Tetragonal AlLaPt from first principles

AlLaPt was modelled from MgLaPt (P4/nmm) by replacing Mg by Al.

We optimised the atoms and lattice with plane-wave r2SCAN in our DFT code, keeping the symmetry. For comparison we relaxed it with PBEsol (our DFT code).

Computing times, on virtual CPUs of a shared Intel Xeon server
Method | k-points | One run
r2SCAN (our DFT code) | 9×9×5 | 76 s on 1 CPU
PBEsol (our DFT code) | 9×9×5 | 46 s on 1 CPU
MS-PBEl (VASP) | 9×9×5 | not given
r2SCAN+SOC (our DFT code) | 9×9×5 | 2.5 min on 4 CPUs
HSE06 (our DFT code) | 7×7×4 | 3 min on 2 CPUs
HSEsol+SOC (our DFT code) | 7×7×4 | 5.6 min on 8 CPUs
One run is the wall time to compute the 6-atom cell from scratch, at fixed geometry with those k-points, plus any analysis of its bands, orbitals and charges, which differs between methods.

The plasma energy is the unscreened one, from the bands' slopes on the Fermi surface, which was sampled on a fine grid of its own, and not on the k-mesh. It is not the plasmon's energy, which is shifted by transitions between bands. Among metals that have been measured, Drude fits to optical data mostly come within 10% of such values for simple and noble metals. They are up to about 40% lower for transition metals and their compounds, and lower still for strongly correlated ones. The mean over directions is a root mean square, and can be far from the value in any one direction: here the values in the basal plane and along c differ by a factor of up to 1.7. Spin-orbit coupling can matter with Pt: in tests on metals with 5d elements, it lowered the plasma energy by 5% typically and 17% at most. The resistivity is only the part that phonons cause in a perfect, ordered crystal, by the Boltzmann equation with harmonic phonons and no thermal expansion. In tests, half of 74 compounds measured 1.1 to 2 times r2SCAN's value, or 1.2 to 2.1 times PBEsol's, in part from their defects. A quarter measured more, carbides often several times as much, and a few about a third less than was computed. Spin-orbit coupling is left out, and can matter with Pt: in tests with Ta, W, Re, Ir and Pt, leaving it out put the resistivity 4 to 36% low. The mean over directions is the inverse of the mean conductivity, and is near a polycrystal's value.

The crystal is tetragonal (P4/nmm). Its primitive cell in POSCAR format:
AlLaPt
1.0
4.3199 0 0
0 4.3199 0
0 0 7.1277
Al La Pt
2 2 2
Direct
0 0 0
0.5 0.5 0
0.5 0 0.342
0 0.5 0.658
0.5 0 0.7963
0 0.5 0.2037

Property | r2SCAN | PBEsol
Formation energy (eV/atom) | −1.100 | −0.983
Volume per atom (Å³) | 22.17 | 21.50
Resistivity from phonons at 300 K (mean over directions), in μΩ cm | 30.3 | 50.1
Drude plasma energy (mean over directions), in eV | 4.50 | 4.16

It has no band gap in r2SCAN. It has none in HSE06 or HSEsol+SOC either.

At 0 K, r2SCAN finds no imaginary vibration in a supercell of 108 atoms.